Computed properties of Zr3TiSnAl3 (Pm)

This crystal was built from Ti4GaAl3 (Pmmm; itself made from TiAl by substitution) by replacing 75% of the Ti by Zr in an ordered pattern, then replacing Ga by Sn.

The DFT code relaxed the cell in PBE, with the DFT code's soft PAW datasets, plane waves to 420 eV, Gaussian smearing of 0.1 eV. A copy was also relaxed with the machine-learned potential PET-OMat-S and r2SCAN+D3(BJ).

Computing times, on virtual CPUs of a shared Intel Xeon (Granite Rapids) server
Method | k-points | One run
PBE | 12×6×4 | 3.1 min on 1 CPU
r2SCAN+D3(BJ) | 12×6×4 | 2.6 min on 1 CPU
PET-OMat-S | n/a | under 1 s on 1 CPU
One run is the wall time to compute the 8-atom cell from scratch, at fixed geometry with those k-points, plus any analysis of its bands, orbitals and charges, which differs between methods.

The density of states is a broadened average over interpolated bands, and can be 20% or more from the value at the Fermi level itself.

Formation energy (eV/atom): PBE gives −0.407, PET-OMat-S gives −0.403, r2SCAN+D3(BJ) gives −0.465
Volume per atom (Å³): PBE gives 19.35, PET-OMat-S gives 19.37, r2SCAN+D3(BJ) gives 18.85
Bulk modulus (GPa): PET-OMat-S gives 101
Density of states at E_F (states/eV per atom): PBE gives 0.60, r2SCAN+D3(BJ) gives 0.51

It has no band gap in PBE, and the states at the Fermi level are mainly Zr d and Ti d. With 16×8×6 k-points in place of 12×6×4, PBE gives a density of states at E_F of 0.71 states/eV per atom.

At 0 K, PET-OMat-S finds no imaginary vibration in a supercell of 64 atoms.

The crystal is monoclinic (Pm). Its primitive cell in POSCAR format:
Zr3TiSnAl3
1.0
0 3.0285 0
-0.0105 0 -6.0396
-8.4635 0 -0.0141
Al Zr Ti Sn
3 3 1 1
Direct
0 0.014 0.994
0 0.0033 0.5059
0 0.4873 0.9936
0.5 0.7528 0.2347
0.5 0.7553 0.7634
0.5 0.2462 0.2401
0.5 0.2464 0.7619
0 0.4948 0.5064